Ta8Zr3Nb (C2/m)

Ta8Zr3Nb was derived from Ta2Nb (I4/mmm) by replacing 75% of the Nb by Zr in an ordered pattern.

Structure relaxed by PBEsol in a DFT program. Relaxed separately: the hybrid HSE06, the machine-learned potential PET-OMAD-S and r2SCAN.

Computing times, on virtual CPUs of a shared Intel Xeon server
Method | k-points | One run
PBEsol | 7×5×5 | 3.8 min on 1 CPU
r2SCAN | 7×5×5 | 3.9 min on 1 CPU
HSE06 | 7×5×5 | 3.1 min on 8 CPUs
PET-OMAD-S | n/a | under 1 s on 1 CPU
One run is the wall time to compute the 12-atom cell from scratch, at fixed geometry with those k-points, plus any analysis of its bands, orbitals and charges, which differs between methods.

HSE06 tends to make a metal's bands too wide and its moments too large, so a GGA is often nearer to measurement. The density of states is a broadened average over interpolated bands, and can be 20% or more from the value at the Fermi level itself. The k-mesh alone can make changes of about 3% in the density of states, so its trend here is hardly resolved.

Monoclinic, C2/m (No. 12), with a = 9.409 Å, b = 9.399 Å, c = 5.590 Å, β = 114.9°
Zr 2a (0, 0, 0), 4e (1/4, 1/4, 0)
Nb 2b (0, 1/2, 0)
Ta 4i (0.342, 0, 0.347), 8j (0.088, 0.255, 0.352), 4i (0.166, 0, 0.643)

At 0 K, PBEsol finds no imaginary vibration at the zone centre. In PBEsol it is unstable against its elements.

Formation energy (eV/atom): PBEsol gives 0.087, HSE06 gives 0.110, PET-OMAD-S gives 0.083, r2SCAN gives 0.106
Volume per atom (Å³): PBEsol gives 18.69, HSE06 gives 19.32, PET-OMAD-S gives 18.58, r2SCAN gives 19.26
Bulk modulus (GPa): PBEsol gives 159, PET-OMAD-S gives 135, r2SCAN gives 153
Density of states within 0.4 eV of E_F (states/eV per atom): PBEsol gives 1.38, HSE06 gives 1.07, r2SCAN gives 1.31
Shear modulus (GPa): PBEsol gives 50, PET-OMAD-S gives 20, r2SCAN gives 49
Debye temperature from elasticity (K): PBEsol gives 243, PET-OMAD-S gives 157, r2SCAN gives 242

It has no band gap in PBEsol, and the states at the Fermi level are mainly Ta d and Zr d. It has none in HSE06 either.